Crystal record: Nb2CoRuAl (C2/c)

Nb2CoRuAl was derived from Ti2Co2Al (Immm) by replacing Ti by Nb, then replacing 50% of the Co by Ru in an ordered pattern.

How was it computed?
We optimised the atoms and lattice with plane-wave r2SCAN in our DFT code, keeping the symmetry. For comparison we relaxed it with the hybrid HSE06 (our DFT code) and PBEsol (our DFT code).

Computing times, on virtual CPUs of a shared AMD EPYC server
Method | k-points | One run
r2SCAN (our DFT code) | 7×7×7 | 88 s on 1 CPU
r2SCAN (VASP) | 7×7×7 | not given
PBEsol (our DFT code) | 7×7×7 | 60 s on 1 CPU
HLE17 (VASP) | 7×7×7 | not given
r2SCAN (our DFT code, second run) | 7×7×7 | 52 s on 1 CPU
HSE06 (our DFT code) | 7×7×7 | 61 s on 8 CPUs
One run is the wall time to compute the 10-atom cell from scratch, at fixed geometry with those k-points, plus any analysis of its bands, orbitals and charges, which differs between methods.

The properties listed below are for a state with no moment on Co. HSE06 tends to make a metal's bands too wide and its moments too large, so a GGA is often nearer to measurement. The density of states is a broadened average over interpolated bands, and can be 20% or more from the value at the Fermi level itself.

Where are the atoms?
The crystal is monoclinic (C2/c). Its primitive cell in POSCAR format:
Nb2CoRuAl
1.0
2.0496 -2.602 -3.632
-2.0496 -2.602 3.632
-6.0805 -2.602 -3.5947
Al Nb Ru Co
2 4 2 2
Direct
0.25 0 0.75
0.75 0 0.25
0.8654 0.309 0.848
0.3429 0.2866 0.348
0.6347 0.691 0.652
0.1571 0.7134 0.152
0.7097 0.7097 0
0.7903 0.2903 0.5
0.2598 0.7598 0.5
0.2402 0.2402 0

What does the calculation predict?
Property | Method and value
Formation energy (eV/atom) | r2SCAN gives −0.215, HSE06 gives −0.183, PBEsol gives −0.220
Volume per atom (Å³) | r2SCAN gives 15.33, HSE06 gives 15.12, PBEsol gives 15.08
Density of states within 0.4 eV of E_F (states/eV per atom) | r2SCAN gives 0.79, HSE06 gives 0.51, PBEsol gives 0.90

It has no band gap in r2SCAN, and the states at the Fermi level are mainly Nb d and Co d. It has none in HSE06 either.

What is known of its stability?
At 0 K, PBEsol finds no imaginary vibration at the zone centre. Its r2SCAN energy of mixing from Nb2Co2Al and Nb2Ru2Al in the Immm structure is −5 meV/atom.